Crystal record: Hg3Zn5Se8 (Pm)

The starting structure is that of ZnSe (F-43m), with 3/8 of the Zn replaced by Hg in one ordered arrangement.

VASP relaxed the cell in PBE, with PBE PAW potentials (Zn, Se, Hg), a 450 eV cutoff, Gaussian smearing of 0.02 eV. A copy was also relaxed with the machine-learned potential MACE-MPA-0.

Computing times, on virtual CPUs of a shared server
Method | k-points | One run
PBE (VASP) | 4×7×2 | 2.6 min on 6 CPUs
MACE-MPA-0 | n/a | under 1 s on 1 CPU
One run is the wall time to compute the 16-atom cell from scratch, at fixed geometry with those k-points, plus any analysis of its bands, orbitals and charges, which differs between methods.

Monoclinic, Pm (No. 6), with a = 7.268 Å, b = 4.182 Å, c = 13.976 Å, β = 99.9°
Zn 1a (0.746, 0, 0.2442), 1a (0.256, 0, 0.7579), 1b (0.501, 1/2, 0.9999), 1b (0.252, 1/2, 0.2473), 1b (0.748, 1/2, 0.7549)
Se 1a (0.670, 0, 0.0631), 1a (0.435, 0, 0.3023), 1a (0.193, 0, 0.5774), 1a (0.935, 0, 0.8042), 1b (0.208, 1/2, 0.0681), 1b (0.934, 1/2, 0.2991), 1b (0.692, 1/2, 0.5753), 1b (0.440, 1/2, 0.8178)
Hg 1a (0.996, 0, 0.9983), 1a (0.497, 0, 0.4956), 1b (0.999, 1/2, 0.4947)

Zn has 4 Se at 2.47 to 2.54 Å; Hg has 4 Se at 2.66 to 2.69 Å.

Method | Formation energy (eV/atom) | Bulk modulus (GPa)
PBE | −0.491 | n/a
MACE-MPA-0 | −0.507 | 49

At 0 K, MACE-MPA-0 finds no imaginary vibration in a supercell of 32 atoms.